Relaxed structures: Sr2TiNbO6

In Sr2TiNbO6, every Ti atom was replaced by Al or Fe. Each began in the structure of Sr2TiNbO6, and the atoms and the lattice relaxed within its symmetry.

Sr2TiNbO6 (C2/m), relaxed in SOGGA (VASP):
{"group": "C2/m", "cell": {"a": 9.663, "b": 5.579, "c": 5.595, "beta": 125.37}, "sites": [["Nb", "2d", 0, 0.5, 0.5], ["O", "4i", 0.2484, 0, 0.2832], ["O", "8j", 0.0177, 0.2485, 0.7693], ["Sr", "4i", 0.2498, 0.5, 0.2488], ["Ti", "2a", 0, 0, 0]]}

Sr2TiNbO6 (C2/m), relaxed in BLYP (SIESTA):
{"group": "C2/m", "cell": {"a": 9.884, "b": 5.707, "c": 5.724, "beta": 125.35}, "sites": [["Nb", "2d", 0, 0.5, 0.5], ["O", "4i", 0.2485, 0, 0.286], ["O", "8j", 0.0193, 0.2485, 0.7708], ["Sr", "4i", 0.2498, 0.5, 0.2484], ["Ti", "2a", 0, 0, 0]]}

Sr2AlNbO6 (C2/m), relaxed in SOGGA (VASP):
{"group": "C2/m", "cell": {"a": 9.498, "b": 5.483, "c": 5.485, "beta": 125.27}, "sites": [["Al", "2a", 0, 0, 0], ["Nb", "2d", 0, 0.5, 0.5], ["O", "4i", 0.2456, 0, 0.2355], ["O", "8j", 0.0051, 0.2456, 0.2507], ["Sr", "4i", 0.25, 0.5, 0.25]]}

Sr2FeNbO6 (C2/m), spin-polarized, not the ground state, relaxed in SOGGA (VASP):
{"group": "C2/m", "cell": {"a": 9.653, "b": 5.571, "c": 5.61, "beta": 125.51}, "sites": [["Fe", "2a", 0, 0, 0], ["Nb", "2d", 0, 0.5, 0.5], ["O", "4i", 0.2484, 0.5, 0.695], ["O", "8j", 0.0279, 0.2513, 0.7759], ["Sr", "4i", 0.2494, 0.5, 0.2462]]}

Sr2FeNbO6 (C2/m), spin-polarized, not the ground state, relaxed in BLYP (SIESTA):
{"group": "C2/m", "cell": {"a": 9.911, "b": 5.718, "c": 5.751, "beta": 125.43}, "sites": [["Fe", "2a", 0, 0, 0], ["Nb", "2d", 0, 0.5, 0.5], ["O", "4i", 0.2467, 0.5, 0.6905], ["O", "8j", 0.0296, 0.2523, 0.7764], ["Sr", "4i", 0.2496, 0.5, 0.2455]]}

Sr2AlNbO6 (C2/m), held on the lattice of Sr2TiNbO6, relaxed in PBEsol (our DFT code):
{"group": "C2/m", "cell": {"a": 9.67, "b": 5.583, "c": 5.603, "beta": 125.39}, "sites": [["Al", "2a", 0, 0, 0], ["Nb", "2d", 0, 0.5, 0.5], ["O", "4i", 0.2466, 0, 0.2575], ["O", "8j", 0.0054, 0.247, 0.7584], ["Sr", "4i", 0.2498, 0.5, 0.2499]]}
